Crystal record: Sm3CoPt2In3 (P-6)

The starting structure is that of Hf3PtPd2Ga3 (P-6), with Hf replaced by Sm, Pt replaced by Co, Pd replaced by Pt, and Ga replaced by In.

VASP relaxed the atoms and the lattice in PBE, with PBE PAW potentials (Co, In_d, Sm_3, Pt), a 520 eV cutoff, Gaussian smearing of 0.1 eV and 4×4×4 k-points along the computed cell's own vectors. The spins are collinear and spin–orbit coupling is left out, so no moment has an orbital part. An atom's moment is the part within a sphere round it, so the atoms' moments needn't add up to the cell's.

Computing times, on virtual CPUs of a shared server
Method | k-points | Work | Runs | Total CPU time
PBE (VASP) | 4×4×4 | 1 cell of 18 atoms, relaxed | 5 | 2.7 h
A total includes any relaxation, mostly from another method's geometry, and further runs for band edges, spin states, other properties or references, whose cells and meshes can differ.

The 4f electrons of Sm are frozen in the core, as in Sm³⁺, so no computed moment includes theirs. By Hund's rules the free ion has 0.71 μB, from spin and orbit together, and a crystal's field can lower that. The PBE formation energy is against the pure elements, each relaxed by the same method, and has no fitted corrections. In a test on known compounds, such values lay typically 0.05 eV per atom from measured enthalpies, and over 0.18 in one case of ten. It doesn't show whether the crystal is stable against other compounds.

The crystal is hexagonal (P-6). Its 18-atom cell in POSCAR format:
Sm3CoPt2In3
1.0
7.6165 0 0
-3.8083 6.5961 0
0 0 7.9845
Co In Sm Pt
2 6 6 4
Direct
0 0 0.25
0 0 0.75
0.5974 0.676 0.75
0.0785 0.4026 0.75
0.324 0.9215 0.75
0.5974 0.676 0.25
0.0785 0.4026 0.25
0.324 0.9215 0.25
0.747 0.0723 0
0.3253 0.253 0
0.9277 0.6747 0
0.3253 0.253 0.5
0.747 0.0723 0.5
0.9277 0.6747 0.5
0.3333 0.6667 0
0.3333 0.6667 0.5
0.6667 0.3333 0.75
0.6667 0.3333 0.25

Spin moments in μB, without the 4f electrons of Sm, in the same order of atoms:
PBE: 0.00 0.00 0.00 0.00 0.00 0.00 0.00 0.00 0.00 0.00 0.00 0.00 0.00 0.00 0.00 0.00 0.00 0.00

Net spin moment of the 18-atom cell, without the 4f electrons of Sm: PBE gives 0.00 μB
Formation energy: PBE gives −0.719 eV/atom
Volume: PBE gives 22.29 Å³ per atom

In PBE the state given has no atom with a moment of 0.1 μB or more, and no gap or one of under 0.1 eV. Its spins started with sizes of 2.5 μB on Co. The crystal was first relaxed from a start with parallel spins, and one other pattern of signs was then tried at that geometry. That ended with much the same moments as the first. An order that wasn't tried may lie lower. The relaxation kept the symmetry of the atoms and their starting spins. Any distortions of under 0.02 Å were then averaged out.